Crystal record: SrCaPt2Ga2 (P-3m1)

SrCaPt2Ga2 was derived from SrYPt2Ga2 (P-3m1) by replacing Y by Ca.

Method
r2SCAN: meta-GGA DFT, gave the structure
HSE06: hybrid DFT, relaxed for itself

Computing times, on virtual CPUs of a shared AMD EPYC server
Method | k-points | One run
r2SCAN | 10×10×5 | 49 s on 1 CPU
r2SCAN+SOC | 10×10×5 | 1.8 min on 1 CPU
HSE06 | 8×8×4 | 50 s on 4 CPUs
One run is the wall time to compute the 6-atom cell from scratch, at fixed geometry with those k-points, plus any analysis of its bands, orbitals and charges, which differs between methods.

The plasma energy is the unscreened one, from the bands' slopes on the Fermi surface, which was sampled on a fine grid of its own, and not on the k-mesh. It is not the plasmon's energy, which is shifted by transitions between bands. Among metals that have been measured, Drude fits to optical data mostly come within 10% of such values for simple and noble metals. They are up to about 40% lower for transition metals and their compounds, and lower still for strongly correlated ones. The mean over directions is a root mean square, and can be far from the value in any one direction: here the values in the basal plane and along c differ by a factor of up to 2.1. Spin-orbit coupling can matter with Pt: in tests on metals with 5d elements, it lowered the plasma energy by 5% typically and 17% at most. The product ρλ of resistivity and mean free path follows from the Fermi surface alone, which was sampled on a fine grid of its own, and not on the k-mesh. It assumes one mean free path λ for all electrons, and gives neither ρ nor λ by itself. The smaller it is, the less resistivity a thin film's or wire's surfaces add. As a guide to real films it is rough: among metals that have been measured, fits to resistivity against thickness match it for some, and are larger for most, at times tenfold. The mean over directions is a harmonic one, and can be far from the value in any one direction: here the values in the basal plane and along c differ by a factor of up to 3.2. Spin-orbit coupling can matter with Pt: in tests on W and Pt, it raised ρλ by 10 to 25%. HSE06 tends to make a metal's bands too wide and its moments too large, so a GGA is often nearer to measurement.

Structure
data_SrCaPt2Ga2
_symmetry_space_group_name_H-M 'P-3m1'
_symmetry_Int_Tables_number 164
_cell_length_a 4.351
_cell_length_b 4.351
_cell_length_c 8.18
_cell_angle_alpha 90
_cell_angle_beta 90
_cell_angle_gamma 120
loop_
_atom_site_label
_atom_site_fract_x
_atom_site_fract_y
_atom_site_fract_z
Ga1 0.6667 0.3333 0.2729
Sr1 0 0 0
Ca1 0 0 0.5
Pt1 0.3333 0.6667 0.2736

Stability
At 0 K, PBEsol in a DFT program finds an imaginary vibration in a supercell of 192 atoms, which may only come from too few k-points.

Properties
Property | r2SCAN | HSE06
Formation energy (eV/atom) | −0.919 | −0.891
Volume per atom (Å³) | 22.35 | 22.49
Drude plasma energy (mean over directions), in eV | 5.52 | n/a
Resistivity times mean free path, ρλ (mean over directions), in 10⁻¹⁶ Ω m² | 12.5 | n/a

It has no band gap in r2SCAN. It has none in HSE06 either.